Crystal record: YPt2In (Fm-3m)

YPt2In was modelled from ScPt2In (Fm-3m) by replacing Sc by Y.

How was it computed?
The geometry is from r2SCAN (VASP, 450 eV cutoff) under symmetry constraints. Single-point runs followed with the hybrid HSE06 (VASP). Values from PBEsol (VASP) follow a separate relaxation.

Computing times, on virtual CPUs of a shared Intel Xeon server
Method | k-points | One run
r2SCAN (VASP) | 10×10×10 | not given
r2SCAN (GPAW) | 10×10×10 | 4.3 min on 2 CPUs
PBEsol (VASP) | 10×10×10 | not given
SCAN (GPAW) | 10×10×10 | 3.3 min on 2 CPUs
mBEEF (VASP) | 10×10×10 | not given
HSE06 (VASP) | 8×8×8 | not given
One run is the wall time to compute the 4-atom cell from scratch, at fixed geometry with those k-points, plus any analysis of its bands, orbitals and charges, which differs between methods. HSE06 (VASP) takes its exact exchange from every second k-point along each axis.

A machine-learned potential finds that this structure, once disturbed, distorts and gains at least 25 meV per atom. HSE06 tends to make a metal's bands too wide and its moments too large, so a GGA is often nearer to measurement. The density of states is a broadened average over interpolated bands, and can be 20% or more from the value at the Fermi level itself.

Where are the atoms?
data_YPt2In
_symmetry_space_group_name_H-M 'Fm-3m'
_symmetry_Int_Tables_number 225
_cell_length_a 6.766
_cell_length_b 6.766
_cell_length_c 6.766
_cell_angle_alpha 90
_cell_angle_beta 90
_cell_angle_gamma 90
loop_
_atom_site_label
_atom_site_fract_x
_atom_site_fract_y
_atom_site_fract_z
Y1 0 0 0
In1 0 0 0.5
Pt1 0.25 0.25 0.25

What is known of its stability?
At 0 K, PBEsol finds no imaginary vibration at the zone centre, though the machine-learned potential SevenNet-0 finds a vibration that is very soft or unstable.

What does the calculation predict?
Formation energy (eV/atom): r2SCAN gives −1.002, PBEsol gives −0.896
Volume per atom (Å³): r2SCAN gives 19.36, PBEsol gives 18.87
Bulk modulus (GPa): PBEsol gives 140
Density of states at E_F (states/eV per atom): r2SCAN gives 0.42, HSE06 gives 0.36, PBEsol gives 0.44
Shear modulus (GPa): PBEsol gives 25
Debye temperature from elasticity (K): PBEsol gives 175

It has no band gap in r2SCAN. It has none in HSE06 either. The machine-learned potential SevenNet-0 disagrees on the Debye temperature from elasticity, giving 122 K.